Trigonal SrLa2Sn3O9 from first principles

SrLa2Sn3O9 was derived from SrLa2Ti3O9 (P-3m1) by replacing Ti by Sn.

Method
Structure relaxed by PBEsol in the program VASP. Relaxed separately: the machine-learned potential SevenNet-0.

Computing times, on virtual CPUs of a shared server
Method | k-points | One run
PBEsol (VASP) | 7×7×5 | 3.4 min on 4 CPUs
SevenNet-0 | n/a | under 1 s on 1 CPU
One run is the wall time to compute the 15-atom cell from scratch, at fixed geometry with those k-points, plus any analysis of its bands, orbitals and charges, which differs between methods.

A machine-learned potential finds that this structure, once disturbed, distorts and gains at least 186 meV per atom. The density of states is a broadened average over interpolated bands, and can be 20% or more from the value at the Fermi level itself.

Structure
The crystal is trigonal (P-3m1). Its primitive cell in POSCAR format:
SrLa2Sn3O9
1.0
5.8731 0 0
-2.9366 5.0863 0
0 0 7.2258
O Sn Sr La
9 3 1 2
Direct
0.6513 0.8257 0.3472
0.3487 0.1743 0.6528
0 0.5 0
0.8257 0.6513 0.6528
0.5 0 0
0.1743 0.3487 0.3472
0.8257 0.1743 0.6528
0.5 0.5 0
0.1743 0.8257 0.3472
0 0 0.5
0.6667 0.3333 0.8421
0.3333 0.6667 0.1579
0 0 0
0.6667 0.3333 0.3668
0.3333 0.6667 0.6332

Stability
At 0 K, SevenNet-0 finds it unstable, with imaginary vibration at the zone centre (down to 202i cm⁻¹).

Properties
Method | Formation energy (eV/atom) | Volume per atom (Å³) | Density of states within 0.4 eV of E_F (states/eV per atom)
PBEsol | −2.219 | 14.39 | 0.43
SevenNet-0 | −2.161 | 15.22 | n/a

It has no band gap in PBEsol.